Orthorhombic WMoSTe3 from first principles

The starting structure is that of MoTe2 (P6_3/mmc), with 1/4 of the Te replaced by S and 1/2 of the Mo replaced by W in one ordered arrangement.

How was it computed?
Structure relaxed by rev-vdW-DF2 in the program VASP. Also run on that structure: the hybrid PBE0@PBE (GPAW).

Computing times, on virtual CPUs of a shared server
Method | k-points | One run
rev-vdW-DF2 (VASP) | 7×4×2 | not given
MS2 (VASP) | 7×4×2 | not given
PBE0@PBE (GPAW) | 4×2×1 | 1.9 min on 2 CPUs
One run is the wall time to compute the 12-atom cell from scratch, at fixed geometry with those k-points, plus any analysis of its bands, orbitals and charges, which differs between methods.

The PBE0@PBE k-mesh misses a band edge, which was reached by a step of 0.16 eV along the rev-vdW-DF2 bands. Spin-orbit coupling is left out of the properties listed below, though the crystal holds Te and W. The formation energy's elemental references include the S8 molecule. In rev-vdW-DF2, the conduction edge lies off the points of symmetry and was only roughly located, which at times puts the electron mass 10% or more off. In rev-vdW-DF2, the valence edge lies off the points of symmetry and was only roughly located, which at times puts the hole mass 10% or more off.

Where are the atoms?
The crystal is orthorhombic (Pmc21). Its primitive cell in extended XYZ format, in Å:
12
Lattice="3.4369 0 0 0 5.9428 0 0 0 13.9752" pbc="T T T"
S 0 1.999 5.031
S 0 3.944 12.019
Mo 0 3.935 3.571
Mo 0 2.008 10.559
Te 1.718 0.962 8.732
Te 1.718 4.981 1.744
Te 1.718 4.99 5.405
Te 1.718 0.953 12.393
Te 0 3.925 8.633
Te 0 2.018 1.646
W 1.718 1.08 3.565
W 1.718 4.863 10.553

What does the calculation predict?
Band gap (eV): rev-vdW-DF2 gives 0.62, PBE0@PBE gives 1.66
Formation energy (eV/atom): rev-vdW-DF2 gives −0.340
Volume per atom (Å³): rev-vdW-DF2 gives 23.79
Harmonic-mean electron mass (m_e): rev-vdW-DF2 gives 0.549
Harmonic-mean hole mass (m_e): rev-vdW-DF2 gives 1.66

In rev-vdW-DF2 the gap is indirect; the valence edge is mainly W d and Mo d; the conduction edge is mainly Mo d and W d.